C11H17NSe3 (P1)

This crystal was modelled from C11H17NO3 (P1) by replacing O by Se.

r2SCAN+D3(BJ): meta-GGA DFT (our DFT code), gave the structure
G0W0@r2SCAN: many-body GW (VASP), at the r2SCAN+D3(BJ) geometry

Computing times, on virtual CPUs of a shared AMD EPYC server
Method | k-points | One run
r2SCAN+D3(BJ) (our DFT code) | 4×4×3 | 2.8 min on 1 CPU
r2SCAN+D3(BJ) (VASP) | 4×4×3 | not given
r2SCAN+D4 (our DFT code) | 4×4×3 | 1.7 min on 1 CPU
TASK (VASP) | 4×4×3 | not given
HSE06+D3 (VASP) | 3×3×2 | not given
HISS (our DFT code) | 3×3×2 | 3.2 min on 1 CPU
G0W0@r2SCAN (VASP) | 2×2×2 | not given
evGW@r2SCAN (VASP) | 2×2×2 | not given
One run is the wall time to compute the 32-atom cell from scratch, at fixed geometry with those k-points, plus any analysis of its bands, orbitals and charges, which differs between methods. Semilocal runs correct the energies, forces and stresses of HSE06+D3 (VASP) and HISS (our DFT code) for a coarse k-mesh, and a single run's time leaves them out.

An atom moved by 1.0 Å as the cell relaxed, so its bonds may not be those that it was built with. The cell's proportions changed by 24% as it relaxed. The last r2SCAN+D3(BJ) run on this cell left a force of 0.10 eV/Å, so it isn't at rest in the electronic state that this run found. The G0W0@r2SCAN gap is rough, as its basis and k-mesh aren't fully converged. The formation energy's elemental references include diamond-cubic C.

The crystal is triclinic (P1). Its primitive cell in fractional coordinates:
a, b, c = 5.981, 6.747, 9.53 Å; α, β, γ = 110.46°, 91.28°, 111.61°
H 0.4625 0.7658 0.9618
H 0.7822 0.2953 0.1927
H 0.4627 0.145 0.1239
H 0.6332 0.3918 0.0871
H 0.3064 0.9583 0.8463
H 0.4983 0.2202 0.8327
H 0.3702 0.4315 0.3688
H 0.4857 0.29 0.4568
H 0.687 0.5485 0.4415
H 0.1666 0.5641 0.7492
H 0.1845 0.301 0.6377
H 0.0649 0.4435 0.5513
H 0.9827 0.1181 0.8175
H 0.0799 0.25 0.0169
H 0.9605 0.3828 0.9222
H 0.2518 0.7445 0.1845
H 0.0773 0.8808 0.4325
C 0.6535 0.8513 0.953
C 0.6383 0.2375 0.0975
C 0.4867 0.052 0.8262
C 0.6873 0.0885 0.9479
C 0.4569 0.5962 0.6133
C 0.5049 0.4597 0.4612
C 0.2037 0.4698 0.6402
C 0.9434 0.2172 0.9241
C 0.8129 0.8586 0.0799
C 0.1029 0.8 0.1915
C 0.0132 0.8675 0.3214
N 0.9949 0.7963 0.062
Se 0.7149 0.6381 0.7674
Se 0.5014 0.9013 0.6126
Se 0.754 0.9393 0.2836

Property | r2SCAN+D3(BJ) | G0W0@r2SCAN
Band gap (eV) | 2.78 | 5.10
Formation energy (eV/atom) | −0.063 | n/a
Volume per atom (Å³) | 10.31 | n/a
Harmonic-mean electron mass (m_e) | 3.800 | n/a

In r2SCAN+D3(BJ) the gap is indirect; the valence edge is mainly Se p; the conduction edge is mainly C p. evGW@r2SCAN tends to overestimate gaps. The self-consistent evGW@r2SCAN in the program VASP gives a band gap of 5.80 eV.